Relaxed structures: YScO3

Hydrostatic pressure was applied to YScO3. The atoms and the lattice relaxed at each pressure.

YScO3 (Imma), relaxed in vdW-DF3-opt1 (Quantum ESPRESSO):
{"group": "Imma", "cell": {"a": 5.579, "b": 8.058, "c": 5.501}, "sites": [["O", "4e", 0, 0.25, 0.8654], ["O", "8g", 0.25, 0.0776, 0.25], ["Sc", "4a", 0, 0, 0], ["Y", "4e", 0, 0.25, 0.4659]]}

YScO3 (Imma), at 5 GPa, relaxed in r2SCAN (our DFT code):
{"group": "Imma", "cell": {"a": 5.542, "b": 7.994, "c": 5.485}, "sites": [["O", "4e", 0, 0.25, 0.8664], ["O", "8g", 0.25, 0.0768, 0.25], ["Sc", "4a", 0, 0, 0], ["Y", "4e", 0, 0.25, 0.4677]]}

YScO3 (Imma), at 5 GPa, relaxed in PBEsol (our DFT code):
{"group": "Imma", "cell": {"a": 5.509, "b": 7.948, "c": 5.461}, "sites": [["O", "4e", 0, 0.25, 0.8661], ["O", "8g", 0.25, 0.0774, 0.25], ["Sc", "4a", 0, 0, 0], ["Y", "4e", 0, 0.25, 0.4673]]}

YScO3 (Imma), at 5 GPa, relaxed in vdW-DF3-opt1 (Quantum ESPRESSO):
{"group": "Imma", "cell": {"a": 5.516, "b": 7.952, "c": 5.477}, "sites": [["O", "4e", 0, 0.25, 0.8668], ["O", "8g", 0.25, 0.0769, 0.25], ["Sc", "4a", 0, 0, 0], ["Y", "4e", 0, 0.25, 0.4681]]}

YScO3 (Imma), at 5 GPa, relaxed in LDA (CP2K):
{"group": "Imma", "cell": {"a": 5.447, "b": 7.867, "c": 5.427}, "sites": [["O", "4e", 0, 0.25, 0.8672], ["O", "8g", 0.25, 0.0775, 0.25], ["Sc", "4a", 0, 0, 0], ["Y", "4e", 0, 0.25, 0.4684]]}

YScO3 (Imma), at 10 GPa, relaxed in r2SCAN (our DFT code):
{"group": "Imma", "cell": {"a": 5.486, "b": 7.901, "c": 5.463}, "sites": [["O", "4e", 0, 0.25, 0.8676], ["O", "8g", 0.25, 0.0762, 0.25], ["Sc", "4a", 0, 0, 0], ["Y", "4e", 0, 0.25, 0.4696]]}

YScO3 (Imma), at 10 GPa, relaxed in PBEsol (our DFT code):
{"group": "Imma", "cell": {"a": 5.452, "b": 7.854, "c": 5.441}, "sites": [["O", "4e", 0, 0.25, 0.8673], ["O", "8g", 0.25, 0.0768, 0.25], ["Sc", "4a", 0, 0, 0], ["Y", "4e", 0, 0.25, 0.4692]]}

YScO3 (Imma), at 10 GPa, relaxed in vdW-DF3-opt1 (Quantum ESPRESSO):
{"group": "Imma", "cell": {"a": 5.459, "b": 7.86, "c": 5.456}, "sites": [["O", "4e", 0, 0.25, 0.8679], ["O", "8g", 0.25, 0.0763, 0.25], ["Sc", "4a", 0, 0, 0], ["Y", "4e", 0, 0.25, 0.47]]}

YScO3 (Imma), at 10 GPa, relaxed in LDA (CP2K):
{"group": "Imma", "cell": {"a": 5.394, "b": 7.782, "c": 5.408}, "sites": [["O", "4e", 0, 0.25, 0.1318], ["O", "8g", 0.25, 0.0769, 0.75], ["Sc", "4a", 0, 0, 0], ["Y", "4e", 0, 0.25, 0.5298]]}

YScO3 (Imma), at 15 GPa, relaxed in r2SCAN (our DFT code):
{"group": "Imma", "cell": {"a": 5.435, "b": 7.819, "c": 5.444}, "sites": [["O", "4e", 0, 0.25, 0.1315], ["O", "8g", 0.25, 0.0757, 0.75], ["Sc", "4a", 0, 0, 0], ["Y", "4e", 0, 0.25, 0.5287]]}

YScO3 (Imma), at 15 GPa, relaxed in PBEsol (our DFT code):
{"group": "Imma", "cell": {"a": 5.399, "b": 7.772, "c": 5.422}, "sites": [["O", "4e", 0, 0.25, 0.1318], ["O", "8g", 0.25, 0.0763, 0.75], ["Sc", "4a", 0, 0, 0], ["Y", "4e", 0, 0.25, 0.529]]}

YScO3 (Imma), at 15 GPa, relaxed in vdW-DF3-opt1 (Quantum ESPRESSO):
{"group": "Imma", "cell": {"a": 5.407, "b": 7.778, "c": 5.438}, "sites": [["O", "4e", 0, 0.25, 0.1312], ["O", "8g", 0.25, 0.0758, 0.75], ["Sc", "4a", 0, 0, 0], ["Y", "4e", 0, 0.25, 0.5283]]}

YScO3 (Imma), at 15 GPa, relaxed in r2SCAN+D3(BJ)-ATM (our DFT code):
{"group": "Imma", "cell": {"a": 5.422, "b": 7.799, "c": 5.439}, "sites": [["O", "4e", 0, 0.25, 0.1313], ["O", "8g", 0.25, 0.0756, 0.75], ["Sc", "4a", 0, 0, 0], ["Y", "4e", 0, 0.25, 0.5283]]}

YScO3 (Imma), at 15 GPa, relaxed in LDA (CP2K):
{"group": "Imma", "cell": {"a": 5.346, "b": 7.706, "c": 5.391}, "sites": [["O", "4e", 0, 0.25, 0.131], ["O", "8g", 0.25, 0.0765, 0.75], ["Sc", "4a", 0, 0, 0], ["Y", "4e", 0, 0.25, 0.5282]]}
